Zn3Cd3S2SeTe3 (Cm)

Zn3Cd3S2SeTe3 was derived from Cd6S2SeTe3 (Cm; itself made from CdS by substitution) by replacing 50% of the Cd by Zn in an ordered pattern.

How was it computed?
The geometry is from HSE06 (VASP, 450 eV cutoff) under symmetry constraints. Values from r2SCAN (VASP) follow a separate relaxation.

Computing times, on virtual CPUs of a shared AMD EPYC server
Method | k-points | One run
HSE06 (VASP) | 3×3×1 | not given
r2SCAN (VASP) | 6×6×2 | not given
rSCAN (GPAW) | 6×6×2 | 16 min on 8 CPUs
OFR2 (VASP) | 6×6×2 | not given
revPBE0 (VASP) | 3×3×1 | not given
G0W0@r2SCAN (VASP) | 3×3×1 | not given
One run is the wall time to compute the 12-atom cell from scratch, at fixed geometry with those k-points, plus any analysis of its bands, orbitals and charges, which differs between methods. Semilocal runs correct the energies, forces and stresses of HSE06 (VASP) for a coarse k-mesh, and a single run's time leaves them out.

Spin-orbit coupling is left out of the properties listed below, though the crystal holds Te. The formation energy's elemental references include the S8 molecule. The HSE06 k-mesh is coarse, which can put its gap about 0.1 eV off.

What does the calculation predict?
Method | Band gap (eV) | Formation energy (eV/atom) | Volume per atom (Å³) | Harmonic-mean electron mass (m_e)
HSE06 | 1.54 | −0.676 | 27.63 | n/a
r2SCAN | 1.08 | −0.671 | 27.39 | 0.121

In HSE06 the gap is direct; the valence edge is mainly Te p. revPBE0 typically makes a semiconductor's gap 0.6 eV too wide. The hybrid revPBE0 in the program VASP disagrees on the band gap, giving 2.28 eV. All-electron LDA (VWN) in the program FLEUR disagrees on the band gap, giving 0.38 eV.

What is known of its stability?
At 0 K, the machine-learned potential PET-OMat-S finds no imaginary vibration in a supercell of 48 atoms.

Where are the atoms?
Monoclinic, Cm (No. 8), with a = 14.211 Å, b = 4.269 Å, c = 12.072 Å, β = 115.1°
S 2a (0.1746, 0, 0.2195), 2a (0.8284, 0, 0.5436)
Se 2a (0.4892, 0, 0.3650)
Cd 2a (0.0118, 0, 0.0145), 2a (0.6669, 0, 0.3363), 2a (0.9867, 0, 0.4943)
Zn 2a (0.3230, 0, 0.1791), 2a (0.3345, 0, 0.6462), 2a (0.6768, 0, 0.8331)
Te 2a (0.5025, 0, 0.8595), 2a (0.8296, 0, 0.0537), 2a (0.1759, 0, 0.7052)